Relaxed structures: NbWS4

In NbWS4, every S atom was replaced by O, Se or Te. Each began in the structure of NbWS4, and the atoms and the lattice relaxed within its symmetry.

NbWS4 (P-3m1), relaxed in rev-vdW-DF2 (VASP):
{"group": "P-3m1", "cell": {"a": 3.244, "c": 24.512}, "sites": [["Nb", "2d", "1/3", "2/3", 0.6252], ["S", "2d", "1/3", "2/3", 0.3097], ["S", "2d", "1/3", "2/3", 0.4397], ["S", "2d", "1/3", "2/3", 0.812], ["S", "2d", "1/3", "2/3", 0.9385], ["W", "2d", "1/3", "2/3", 0.1248]]}

NbWSe4 (P-3m1), held on the lattice of NbWS4, relaxed in rev-vdW-DF2 (VASP):
{"group": "P-3m1", "cell": {"a": 3.244, "c": 24.51}, "sites": [["Nb", "2d", "1/3", "2/3", 0.6256], ["Se", "2d", "1/3", "2/3", 0.3036], ["Se", "2d", "1/3", "2/3", 0.4453], ["Se", "2d", "1/3", "2/3", 0.8063], ["Se", "2d", "1/3", "2/3", 0.9442], ["W", "2d", "1/3", "2/3", 0.1248]]}
